Relaxed structures: Si

The amount of N in strained Si was varied, by putting it in place of one Si atom in cells of 36, 16 and 4 atoms. In each cell the atoms and the lattice normal to the strained plane relaxed.

N substituting for Si in Si (P63/mmc), under -1.5% of biaxial strain in the (0001) plane, 2.78% N, relaxed in PBEsol (GPAW):
{"group": "R3m", "cell": {"a": 11.306, "c": 18.767}, "sites": [["N", "3a", 0, 0, 0.9094], ["Si", "3a", 0, 0, 0.015], ["Si", "3a", 0, 0, 0.2438], ["Si", "3a", 0, 0, 0.3683], ["Si", "3a", 0, 0, 0.5757], ["Si", "3a", 0, 0, 0.6995], ["Si", "9b", 0.193, 0.0965, 0.8756], ["Si", "9b", 0.2159, 0.1079, 0.0707], ["Si", "9b", 0.2166, 0.1083, 0.7489], ["Si", "9b", 0.2188, 0.1094, 0.1978], ["Si", "9b", 0.222, 0.444, 0.2012], ["Si", "9b", 0.2221, 0.4441, 0.0771], ["Si", "18c", 0.0017, 0.3289, 0.9101], ["Si", "18c", 0.0029, 0.3344, 0.369]]}

N substituting for Si in Si (P63/mmc), under -1.5% of biaxial strain in the (0001) plane, 6.25% N, relaxed in PBEsol (GPAW):
16
Lattice="-3.7688 -0.0007 -6.1069 3.7688 -0.0007 -6.1069 3.7688 -6.5277 -0.0009" pbc="T T T"
Si 3.769 -4.347 -9.867
Si 1.833 -1.076 -9.488
Si 1.915 -5.387 -8.79
Si 0 -2.239 -8.638
Si 3.769 -2.204 -6.558
Si 1.705 -5.317 -6.41
Si 5.832 -5.317 -6.41
Si 0 -2.428 -6.296
Si 3.769 -4.364 -5.756
N 0 -4.359 -5.728
Si -1.905 -1.088 -5.724
Si 1.905 -1.088 -5.724
Si 3.769 -4.356 -3.461
Si 1.936 -1.075 -3.381
Si 0 -2.201 -2.803
Si 1.854 -5.386 -2.683

N substituting for Si in Si (P63/mmc), under -1.5% of biaxial strain in the (0001) plane, 25% N, relaxed in PBEsol (GPAW):
4
Lattice="3.7688 0 -0.0335 -1.8844 3.2638 0 -0.0475 -0.0274 5.2471" pbc="T T T"
N -0.103 2.07 0.284
Si -0.027 2.114 2.078
Si 1.862 1.029 2.827
Si 2.053 1.139 5.197
